Crystal record: LaSc2GaO6 (R3)

LaSc2GaO6 was modelled from InAl3O6 (R3; itself made from Al2O3 by substitution) by replacing 33.3% of the Al by Ga in an ordered pattern, then replacing In by La, then replacing Al by Sc.

We optimised the atoms and lattice with plane-wave PBEsol, keeping the symmetry. We then ran the hybrid PBE0 on the result. For comparison we relaxed it with the machine-learned potential MACE-MPA-0 and r2SCAN.

Computing times, on virtual CPUs of a shared Intel Xeon (Granite Rapids) server
Method | k-points | One run
PBEsol | 7×7×7 | 1.9 min on 1 CPU
r2SCAN | 7×7×7 | 83 s on 1 CPU
PBE0 | 4×4×4 | 2.9 min on 2 CPUs
MACE-MPA-0 | n/a | under 1 s on 1 CPU
One run is the wall time to compute the 10-atom cell from scratch, at fixed geometry with those k-points, plus any analysis of its bands, orbitals and charges, which differs between methods.

In PBEsol, the valence edge lies off the points of symmetry and was only roughly located, which at times puts the hole mass 10% or more off.

Property | PBEsol | PBE0 | MACE-MPA-0 | r2SCAN
Band gap (eV) | 4.36 | 7.02 | n/a | 4.89
Formation energy (eV/atom) | −3.132 | n/a | −3.204 | −3.337
Volume per atom (Å³) | 11.87 | n/a | 12.33 | 12.01
Bulk modulus (GPa) | 164 | n/a | 145 | n/a
Harmonic-mean hole mass (m_e) | 1.76 | n/a | n/a | 1.82
Shear modulus (GPa) | 70 | n/a | 62 | n/a

In PBEsol the gap is nearly direct; the valence edge is mainly O p; the conduction edge is mainly Sc d.

At 0 K, PBEsol finds no imaginary vibration at the zone centre.

data_LaSc2GaO6
_symmetry_space_group_name_H-M 'R3'
_symmetry_Int_Tables_number 146
_cell_length_a 5.419
_cell_length_b 5.419
_cell_length_c 13.999
_cell_angle_alpha 90
_cell_angle_beta 90
_cell_angle_gamma 120
loop_
_atom_site_label
_atom_site_fract_x
_atom_site_fract_y
_atom_site_fract_z
O1 0.29 0.3161 0.2392
O2 0.349 0.0972 0.0814
Ga1 0 0 0.1525
Sc1 0 0 0.8568
Sc2 0 0 0.6422
La1 0 0 0.3867

La has 6 O at 2.33 to 2.64 Å; Sc has 6 O at 2.04 to 2.17 Å; Ga has 6 O at 1.96 to 2.05 Å.